Orthorhombic TiNbCo2Pt2Al2 from first principles

This crystal was built from TiCoPtAl (I-4m2) by replacing 50% of the Ti by Nb in an ordered pattern.

Method
The geometry is from PBEsol (our DFT code, 420 eV cutoff) under symmetry constraints. Single-point runs followed with mBEEF (VASP). Values from the machine-learned potential MACE-MPA-0 follow a separate relaxation.

Computing times, on virtual CPUs of a shared AMD EPYC server
Method | k-points | One run
PBEsol (our DFT code) | 8×8×7 | 1.9 min on 1 CPU
mBEEF (VASP) | 8×8×7 | not given
MACE-MPA-0 | n/a | under 1 s on 1 CPU
PBEsol+DMFT (w2dynamics) | 8×8×6 | not given
One run is the wall time to compute the 8-atom cell from scratch, at fixed geometry with those k-points, plus any analysis of its bands, orbitals and charges, which differs between methods. DMFT's k-points and times are for primitive cells, which can have fewer atoms, and one run covers its bands and all the iterations of its loop.

mBEEF is a meta-GGA that was fitted to molecules, solids and adsorption together. Bulk TiNbCo2Pt2Al2 was computed with parallel spins. At its relaxed geometry under PBEsol, one antiparallel start ends within 15 meV per magnetic atom, so the true order is left open.

Structure
data_TiNbCo2Pt2Al2
_symmetry_space_group_name_H-M 'C222'
_symmetry_Int_Tables_number 21
_cell_length_a 5.572
_cell_length_b 7.116
_cell_length_c 5.574
_cell_angle_alpha 90
_cell_angle_beta 90
_cell_angle_gamma 90
loop_
_atom_site_label
_atom_site_fract_x
_atom_site_fract_y
_atom_site_fract_z
Al1 0 0.5 0
Al2 0 0 0.5
Nb1 0 0 0
Ti1 0 0.5 0.5
Co1 0.25 0.25 0.2471
Pt1 0.25 0.25 0.7446

Stability
At 0 K, PBEsol finds no imaginary vibration at the zone centre, though MACE-MPA-0 finds it unstable, with imaginary vibration in a supercell of 64 atoms (down to 36i cm⁻¹). Its PBEsol energy of mixing from TiCoPtAl and NbCoPtAl in the I-4m2 structure is +12 meV/atom.

Properties
Formation energy (eV/atom): PBEsol gives −0.644, MACE-MPA-0 gives −0.656
Spin moment per atom (μB): PBEsol gives 0.13, mBEEF gives 0.28
Volume per atom (Å³): PBEsol gives 13.81, MACE-MPA-0 gives 14.18
Bulk modulus (GPa): PBEsol gives 203, MACE-MPA-0 gives 195

It has no band gap in PBEsol. r2SCAN in our DFT code has no result, as it relaxes the crystal to another structure. The hybrid HISS in our DFT code has no result, as it relaxes the crystal to another structure. Dynamical mean-field theory (PBEsol+DMFT in w2dynamics; U = 7.3 eV and J = 0.88 eV on Co d; U = 3 eV and J = 0.48 eV on Nb d; U = 3.7 eV and J = 0.57 eV on Ti d) describes the paramagnet at 600 K. Such results depend on U and J. The paramagnet is a Fermi liquid. It has a mass enhancement of 1.6 and no large unscreened d moment.